ScAgCrO4 (Imma)

The starting structure is that of LiRhTiO4 (Imma), with Ti replaced by Cr, Rh replaced by Sc, and Li replaced by Ag.

Method
VASP relaxed the atoms and the lattice in PBE+U, with PBE PAW potentials (O, Sc_sv, Cr_pv, Ag), a 520 eV cutoff, Gaussian smearing of 0.05 eV, U = 3.7 eV on Cr d and 5×5×5 k-points along the computed cell's own vectors. r2SCAN was run once at that geometry, with no U, from the same starting spins. Its potential for Cr has the 3p shell in the core. The spins are collinear and spin–orbit coupling is left out, so no moment has an orbital part. An atom's moment is the part within a sphere round it, so the atoms' moments needn't add up to the cell's. In a test, such moments on V to Ni lay typically 0.2 to 0.4 μB from measured ordered moments. In a test, a search of spin orders like the one below ended with antiparallel spins for three in four known antiferromagnets, and with parallel ones for seven in eight ferromagnets.

Computing times, on virtual CPUs of a shared Intel Xeon server
Method | k-points | Work | Runs | Total CPU time
PBE+U (VASP) | 5×5×5 | 1 cell of 14 atoms, relaxed | 8 | 3.8 h
r2SCAN (VASP) | 5×5×5 | 1 cell of 14 atoms, fixed geometry | 1 | 31 min
A total includes any relaxation, mostly from another method's geometry, and further runs for band edges, spin states, other properties or references, whose cells and meshes can differ.

In a metal, r2SCAN tends to overstate moments. The PBE+U formation energy is against the pure elements, each relaxed by the same method but with no U on Cr. It includes the fitted corrections of Wang et al. (2021) that the Materials Project uses: −0.687 eV for each O and −1.999 eV for each Cr. In a test on known compounds, such values lay typically 0.05 eV per atom from measured enthalpies, and over 0.18 in one case of ten. It doesn't show whether the crystal is stable against other compounds.

Structure
The crystal is orthorhombic, Imma (No. 74), with a = 6.116 Å, b = 6.595 Å, c = 8.637 Å. These and the sites are of the conventional cell, and the computed one has 14 atoms.

Element | Site | Position | Spin moment in PBE+U (μB) | Spin moment in r2SCAN (μB)
O | 8h | 0, 0.5512, 0.2438 | −0.12 | −0.08
O | 8i | 0.2179, 3/4, 0.0199 | −0.14 | −0.11
Sc | 4a | 0, 0, 0 | 0.01 | 0.02
Cr | 4d | 1/4, 1/4, 3/4 | 2.77 | 2.54
Ag | 4e | 0, 1/4, 0.3532 | −0.26 | −0.20

Results
Net spin moment of the 14-atom cell: PBE+U gives 4.00 μB, r2SCAN gives 4.00 μB
Formation energy: PBE+U gives −2.309 eV/atom
Volume: PBE+U gives 12.44 Å³ per atom

In PBE+U the state given has parallel spins, and no gap or one of under 0.1 eV. Its spins started with sizes of 4 μB on Cr. The crystal was first relaxed from a start with parallel spins, and two other patterns of signs were then tried at that geometry. The first state is the one given. The nearest other had antiparallel spins that cancel, and lay 58 meV per atom of Cr above it. An order that wasn't tried may lie lower. The relaxation kept the symmetry of the atoms and their starting spins. Any distortions of under 0.02 Å were then averaged out.